Relaxed structures: SiTeI

In SiTeI, a fraction x of the Si atoms was replaced by Ge. Every composition used one cell of 12 atoms with 4 of these sites, and the atoms and the lattice relaxed.

SiTeI (started in C2/m), relaxed in BEEF-vdW (VASP):
{"group": "P-1", "cell": {"a": 3.967, "b": 8.175, "c": 8.553, "alpha": 113.71, "beta": 90.01, "gamma": 104.02}, "sites": [["I", "2i", 0.117, 0.2345, 0.7939], ["Si", "2i", 0.0233, 0.0465, 0.1502], ["Te", "2i", 0.3687, 0.7371, 0.7122]]}

SiTeI (C2/m), relaxed in r2SCAN+rVV10 (our DFT code):
{"group": "C2/m", "cell": {"a": 15.062, "b": 3.911, "c": 7.976, "beta": 115.55}, "sites": [["I", "4i", 0.1238, 0, 0.7873], ["Si", "4i", 0.0244, 0, 0.1603], ["Te", "4i", 0.1388, 0.5, 0.308]]}

Si3GeTe4I4 (P1), relaxed in BEEF-vdW (VASP):
12
Lattice="-7.8555 -2.0003 -1.0136 -0.0015 -7.9964 0.0024 -4.598 -0.0029 7.2818" pbc="T T T"
Si -8.144 -5.997 0.149
Ge -8.181 -2 0.116
I -2.753 -3.999 1.242
I -2.893 -7.996 1.302
Te -7.07 -7.949 1.391
Te -7.063 -4.046 1.384
Te -5.365 -5.983 4.915
Te -5.365 -2.021 4.915
I -9.668 -6.002 4.987
I -9.676 -2.003 4.996
Si -4.282 -7.999 6.066
Si -4.27 -4.002 6.16

SiGeTe2I2 (P-1), relaxed in rVV10 (our DFT code) (doubtful: it relaxed to a cell whose proportions differ from the given one's by over 8%):
{"group": "P-1", "cell": {"a": 7.739, "b": 8.057, "c": 8.086, "alpha": 90.03, "beta": 105.09, "gamma": 115.3}, "sites": [["Ge", "2i", 0.0451, 0.1553, 0.2616], ["I", "2i", 0.2467, 0.7808, 0.3117], ["I", "2i", 0.2651, 0.7812, 0.8157], ["Si", "2i", 0.0634, 0.1785, 0.7654], ["Te", "2i", 0.2953, 0.3168, 0.0713], ["Te", "2i", 0.2971, 0.314, 0.5766]]}

SiGeTe2I2 (P-1), relaxed in BEEF-vdW (VASP):
{"group": "P-1", "cell": {"a": 8.068, "b": 8.152, "c": 8.677, "alpha": 65.18, "beta": 89.97, "gamma": 75.69}, "sites": [["Ge", "2i", 0.2392, 0.0443, 0.8531], ["I", "2i", 0.1928, 0.2288, 0.2028], ["I", "2i", 0.31, 0.7602, 0.7828], ["Si", "2i", 0.2651, 0.9389, 0.1627], ["Te", "2i", 0.0728, 0.7225, 0.2919], ["Te", "2i", 0.4347, 0.2771, 0.7064]]}

SiGeTe2I2 (P-1), relaxed in r2SCAN+rVV10 (our DFT code):
{"group": "P-1", "cell": {"a": 7.789, "b": 7.92, "c": 8.029, "alpha": 90.03, "beta": 114.92, "gamma": 104.68}, "sites": [["Ge", "2i", 0.0451, 0.7614, 0.1542], ["I", "2i", 0.243, 0.8105, 0.7854], ["I", "2i", 0.2555, 0.3136, 0.7829], ["Si", "2i", 0.0589, 0.2646, 0.1733], ["Te", "2i", 0.2848, 0.569, 0.312], ["Te", "2i", 0.2855, 0.0734, 0.3106]]}

SiGe3Te4I4 (P1), relaxed in rVV10 (our DFT code) (doubtful: it relaxed to a cell whose proportions differ from the given one's by over 8%):
12
Lattice="-7.4217 -2.0472 -0.8371 -0.0013 -8.1845 0.001 -4.4374 -0.0016 6.7558" pbc="T T T"
Ge -7.733 -2.046 0.289
Ge -7.751 -6.14 0.411
I -2.898 -8.187 1.269
I -2.924 -4.089 1.286
Te -6.558 -8.208 1.581
Te -6.56 -4.071 1.578
Te -5.263 -6.183 4.37
Te -5.288 -2.003 4.383
I -8.916 -6.143 4.631
I -9.066 -2.051 4.63
Si -4.124 -8.189 5.513
Ge -4.08 -4.09 5.577

SiGe3Te4I4 (P1), relaxed in BEEF-vdW (VASP):
12
Lattice="-7.7851 -2.0412 -0.8366 -0.0048 -8.1487 0.004 -4.7239 -0.006 7.3541" pbc="T T T"
Ge -8.077 -2.036 0.306
Ge -8.064 -6.116 0.415
I -2.854 -8.146 1.382
I -2.846 -4.072 1.353
Te -6.922 -8.174 1.609
Te -6.917 -4.053 1.597
Te -5.567 -6.172 4.947
Te -5.577 -1.992 4.959
I -9.63 -6.125 5.11
I -9.774 -2.049 5.179
Si -4.451 -8.156 6.118
Ge -4.403 -4.084 6.155

GeTeI (P-1), relaxed in r2SCAN+D3(BJ) (our DFT code):
{"group": "P-1", "cell": {"a": 4.021, "b": 7.799, "c": 8.126, "alpha": 115.37, "beta": 90.02, "gamma": 104.92}, "sites": [["Ge", "2i", 0.0284, 0.0567, 0.167], ["I", "2i", 0.1247, 0.2496, 0.7813], ["Te", "2i", 0.3527, 0.7053, 0.6863]]}

GeTeI (P-1), relaxed in rVV10 (our DFT code) (doubtful: it relaxed to a cell whose proportions differ from the given one's by over 8%):
{"group": "P-1", "cell": {"a": 4.137, "b": 7.746, "c": 8.121, "alpha": 116.27, "beta": 90.08, "gamma": 105.41}, "sites": [["Ge", "2i", 0.0306, 0.0607, 0.1734], ["I", "2i", 0.1284, 0.2582, 0.777], ["Te", "2i", 0.3443, 0.6886, 0.6801]]}

GeTeI (P-1), relaxed in r2SCAN+rVV10 (our DFT code):
{"group": "P-1", "cell": {"a": 4.02, "b": 7.785, "c": 8.07, "alpha": 115.45, "beta": 90.02, "gamma": 104.94}, "sites": [["Ge", "2i", 0.0285, 0.057, 0.1681], ["I", "2i", 0.125, 0.2504, 0.7804], ["Te", "2i", 0.3519, 0.7038, 0.6849]]}
